Relaxed structures: Mg2CdHgTe4

In Mg2CdHgTe4, every Cd atom was replaced by Mn or Pb. Each began in the structure of Mg2CdHgTe4, and the atoms and the lattice relaxed within its symmetry.

Mg2CdHgTe4 (P3m1), relaxed in LDA (GPAW):
{"group": "P3m1", "cell": {"a": 4.518, "c": 14.749}, "sites": [["Cd", "1b", "1/3", "2/3", 0.0015], ["Hg", "1c", "2/3", "1/3", 0.7502], ["Mg", "1b", "1/3", "2/3", 0.4975], ["Mg", "1c", "2/3", "1/3", 0.2498], ["Te", "1b", "1/3", "2/3", 0.1896], ["Te", "1b", "1/3", "2/3", 0.6852], ["Te", "1c", "2/3", "1/3", 0.4371], ["Te", "1c", "2/3", "1/3", 0.939]]}

Mg2CdHgTe4 (P3m1), relaxed in r2SCAN+rVV10 (our DFT code):
{"group": "P3m1", "cell": {"a": 4.584, "c": 14.974}, "sites": [["Cd", "1b", "1/3", "2/3", 0.0022], ["Hg", "1c", "2/3", "1/3", 0.7495], ["Mg", "1b", "1/3", "2/3", 0.4968], ["Mg", "1c", "2/3", "1/3", 0.2507], ["Te", "1b", "1/3", "2/3", 0.1914], ["Te", "1b", "1/3", "2/3", 0.6838], ["Te", "1c", "2/3", "1/3", 0.4374], ["Te", "1c", "2/3", "1/3", 0.9382]]}

Mg2CdHgTe4 (P3m1), relaxed in WC (SIESTA):
{"group": "P3m1", "cell": {"a": 4.619, "c": 14.995}, "sites": [["Cd", "1b", "1/3", "2/3", 0.0023], ["Hg", "1c", "2/3", "1/3", 0.749], ["Mg", "1b", "1/3", "2/3", 0.4964], ["Mg", "1c", "2/3", "1/3", 0.2498], ["Te", "1b", "1/3", "2/3", 0.1912], ["Te", "1b", "1/3", "2/3", 0.6848], ["Te", "1c", "2/3", "1/3", 0.4374], ["Te", "1c", "2/3", "1/3", 0.939]]}

Mg2MnHgTe4 (P3m1), spin-polarized, not the ground state, relaxed in HSE06 (our DFT code):
{"group": "P3m1", "cell": {"a": 4.588, "c": 14.897}, "sites": [["Hg", "1c", "2/3", "1/3", 0.7525], ["Mg", "1b", "1/3", "2/3", 0.497], ["Mg", "1c", "2/3", "1/3", 0.248], ["Mn", "1b", "1/3", "2/3", 0.0005], ["Te", "1b", "1/3", "2/3", 0.1867], ["Te", "1b", "1/3", "2/3", 0.6858], ["Te", "1c", "2/3", "1/3", 0.4362], ["Te", "1c", "2/3", "1/3", 0.9433]]}

Mg2MnHgTe4 (P3m1), spin-polarized, not the ground state, relaxed in PBEsol (our DFT code):
{"group": "P3m1", "cell": {"a": 4.544, "c": 14.704}, "sites": [["Hg", "1c", "2/3", "1/3", 0.756], ["Mg", "1b", "1/3", "2/3", 0.4978], ["Mg", "1c", "2/3", "1/3", 0.2453], ["Mn", "1b", "1/3", "2/3", 0.9984], ["Te", "1b", "1/3", "2/3", 0.1816], ["Te", "1b", "1/3", "2/3", 0.6882], ["Te", "1c", "2/3", "1/3", 0.435], ["Te", "1c", "2/3", "1/3", 0.9476]]}

Mg2MnHgTe4 (P3m1), spin-polarized, not the ground state, relaxed in r2SCAN (our DFT code):
{"group": "P3m1", "cell": {"a": 4.58, "c": 14.888}, "sites": [["Hg", "1c", "2/3", "1/3", 0.754], ["Mg", "1b", "1/3", "2/3", 0.4969], ["Mg", "1c", "2/3", "1/3", 0.2472], ["Mn", "1b", "1/3", "2/3", 0.0003], ["Te", "1b", "1/3", "2/3", 0.1852], ["Te", "1b", "1/3", "2/3", 0.6857], ["Te", "1c", "2/3", "1/3", 0.4356], ["Te", "1c", "2/3", "1/3", 0.945]]}

Mg2MnHgTe4 (P3m1), spin-polarized, not the ground state, relaxed in r2SCAN+rVV10 (our DFT code):
{"group": "P3m1", "cell": {"a": 4.555, "c": 14.817}, "sites": [["Hg", "1c", "2/3", "1/3", 0.7543], ["Mg", "1b", "1/3", "2/3", 0.4972], ["Mg", "1c", "2/3", "1/3", 0.2472], ["Mn", "1b", "1/3", "2/3", 0], ["Te", "1b", "1/3", "2/3", 0.1848], ["Te", "1b", "1/3", "2/3", 0.6859], ["Te", "1c", "2/3", "1/3", 0.4356], ["Te", "1c", "2/3", "1/3", 0.945]]}

Mg2MnHgTe4 (P3m1), spin-polarized, not the ground state, relaxed in WC (SIESTA):
{"group": "P3m1", "cell": {"a": 4.587, "c": 14.78}, "sites": [["Hg", "1c", "2/3", "1/3", 0.7556], ["Mg", "1b", "1/3", "2/3", 0.4971], ["Mg", "1c", "2/3", "1/3", 0.2451], ["Mn", "1b", "1/3", "2/3", 0.9988], ["Te", "1b", "1/3", "2/3", 0.1823], ["Te", "1b", "1/3", "2/3", 0.6881], ["Te", "1c", "2/3", "1/3", 0.4352], ["Te", "1c", "2/3", "1/3", 0.948]]}

Mg2PbHgTe4 (P3m1), unstable to distortion according to a learned potential, relaxed in PBEsol (our DFT code):
{"group": "P3m1", "cell": {"a": 4.602, "c": 15.908}, "sites": [["Hg", "1c", "2/3", "1/3", 0.7315], ["Mg", "1b", "1/3", "2/3", 0.4968], ["Mg", "1c", "2/3", "1/3", 0.2688], ["Pb", "1b", "1/3", "2/3", 0.0063], ["Te", "1b", "1/3", "2/3", 0.2139], ["Te", "1b", "1/3", "2/3", 0.6754], ["Te", "1c", "2/3", "1/3", 0.4461], ["Te", "1c", "2/3", "1/3", 0.9112]]}

Mg2PbHgTe4 (P3m1), unstable to distortion according to a learned potential, relaxed in r2SCAN (our DFT code):
{"group": "P3m1", "cell": {"a": 4.629, "c": 16.078}, "sites": [["Hg", "1c", "2/3", "1/3", 0.7307], ["Mg", "1b", "1/3", "2/3", 0.4964], ["Mg", "1c", "2/3", "1/3", 0.2696], ["Pb", "1b", "1/3", "2/3", 0.0063], ["Te", "1b", "1/3", "2/3", 0.2156], ["Te", "1b", "1/3", "2/3", 0.6742], ["Te", "1c", "2/3", "1/3", 0.4463], ["Te", "1c", "2/3", "1/3", 0.9109]]}

Mg2PbHgTe4 (P3m1), unstable to distortion according to a learned potential, relaxed in LDA (GPAW):
{"group": "P3m1", "cell": {"a": 4.544, "c": 15.728}, "sites": [["Hg", "1c", "2/3", "1/3", 0.732], ["Mg", "1b", "1/3", "2/3", 0.4971], ["Mg", "1c", "2/3", "1/3", 0.2686], ["Pb", "1b", "1/3", "2/3", 0.0065], ["Te", "1b", "1/3", "2/3", 0.2135], ["Te", "1b", "1/3", "2/3", 0.6755], ["Te", "1c", "2/3", "1/3", 0.4459], ["Te", "1c", "2/3", "1/3", 0.911]]}

Mg2PbHgTe4 (P3m1), unstable to distortion according to a learned potential, relaxed in r2SCAN+rVV10 (our DFT code):
{"group": "P3m1", "cell": {"a": 4.599, "c": 16.01}, "sites": [["Hg", "1c", "2/3", "1/3", 0.7311], ["Mg", "1b", "1/3", "2/3", 0.4968], ["Mg", "1c", "2/3", "1/3", 0.2696], ["Pb", "1b", "1/3", "2/3", 0.0067], ["Te", "1b", "1/3", "2/3", 0.215], ["Te", "1b", "1/3", "2/3", 0.6742], ["Te", "1c", "2/3", "1/3", 0.4462], ["Te", "1c", "2/3", "1/3", 0.9104]]}

Mg2PbHgTe4 (P3m1), unstable to distortion according to a learned potential, relaxed in WC (SIESTA):
{"group": "P3m1", "cell": {"a": 4.651, "c": 15.955}, "sites": [["Hg", "1c", "2/3", "1/3", 0.7314], ["Mg", "1b", "1/3", "2/3", 0.4963], ["Mg", "1c", "2/3", "1/3", 0.2686], ["Pb", "1b", "1/3", "2/3", 0.0067], ["Te", "1b", "1/3", "2/3", 0.2132], ["Te", "1b", "1/3", "2/3", 0.6755], ["Te", "1c", "2/3", "1/3", 0.4463], ["Te", "1c", "2/3", "1/3", 0.9121]]}

Mg2MnHgTe4 (P3m1), held on the lattice of Mg2CdHgTe4, spin-polarized, relaxed in HSE06 (our DFT code):
{"group": "P3m1", "cell": {"a": 4.61, "c": 15.029}, "sites": [["Hg", "1c", "2/3", "1/3", 0.7526], ["Mg", "1b", "1/3", "2/3", 0.4973], ["Mg", "1c", "2/3", "1/3", 0.2481], ["Mn", "1b", "1/3", "2/3", 0.0006], ["Te", "1b", "1/3", "2/3", 0.1864], ["Te", "1b", "1/3", "2/3", 0.6859], ["Te", "1c", "2/3", "1/3", 0.4361], ["Te", "1c", "2/3", "1/3", 0.9429]]}

Mg2MnHgTe4 (P3m1), held on the lattice of Mg2CdHgTe4, spin-polarized, relaxed in PBEsol (our DFT code):
{"group": "P3m1", "cell": {"a": 4.579, "c": 14.923}, "sites": [["Hg", "1c", "2/3", "1/3", 0.7561], ["Mg", "1b", "1/3", "2/3", 0.4984], ["Mg", "1c", "2/3", "1/3", 0.2456], ["Mn", "1b", "1/3", "2/3", 0.9989], ["Te", "1b", "1/3", "2/3", 0.1811], ["Te", "1b", "1/3", "2/3", 0.6884], ["Te", "1c", "2/3", "1/3", 0.4348], ["Te", "1c", "2/3", "1/3", 0.9467]]}

Mg2MnHgTe4 (P3m1), held on the lattice of Mg2CdHgTe4, spin-polarized, relaxed in r2SCAN (our DFT code):
{"group": "P3m1", "cell": {"a": 4.61, "c": 15.045}, "sites": [["Hg", "1c", "2/3", "1/3", 0.754], ["Mg", "1b", "1/3", "2/3", 0.4973], ["Mg", "1c", "2/3", "1/3", 0.2474], ["Mn", "1b", "1/3", "2/3", 0.0005], ["Te", "1b", "1/3", "2/3", 0.185], ["Te", "1b", "1/3", "2/3", 0.6858], ["Te", "1c", "2/3", "1/3", 0.4354], ["Te", "1c", "2/3", "1/3", 0.9446]]}

Mg2MnHgTe4 (P3m1), held on the lattice of Mg2CdHgTe4, spin-polarized, relaxed in r2SCAN+rVV10 (our DFT code):
{"group": "P3m1", "cell": {"a": 4.584, "c": 14.974}, "sites": [["Hg", "1c", "2/3", "1/3", 0.7543], ["Mg", "1b", "1/3", "2/3", 0.4976], ["Mg", "1c", "2/3", "1/3", 0.2473], ["Mn", "1b", "1/3", "2/3", 0.0002], ["Te", "1b", "1/3", "2/3", 0.1845], ["Te", "1b", "1/3", "2/3", 0.6861], ["Te", "1c", "2/3", "1/3", 0.4355], ["Te", "1c", "2/3", "1/3", 0.9445]]}

Mg2MnHgTe4 (P3m1), held on the lattice of Mg2CdHgTe4, spin-polarized, relaxed in WC (SIESTA):
{"group": "P3m1", "cell": {"a": 4.619, "c": 14.994}, "sites": [["Hg", "1c", "2/3", "1/3", 0.7557], ["Mg", "1b", "1/3", "2/3", 0.4976], ["Mg", "1c", "2/3", "1/3", 0.2454], ["Mn", "1b", "1/3", "2/3", 0.9994], ["Te", "1b", "1/3", "2/3", 0.1819], ["Te", "1b", "1/3", "2/3", 0.6881], ["Te", "1c", "2/3", "1/3", 0.4349], ["Te", "1c", "2/3", "1/3", 0.947]]}
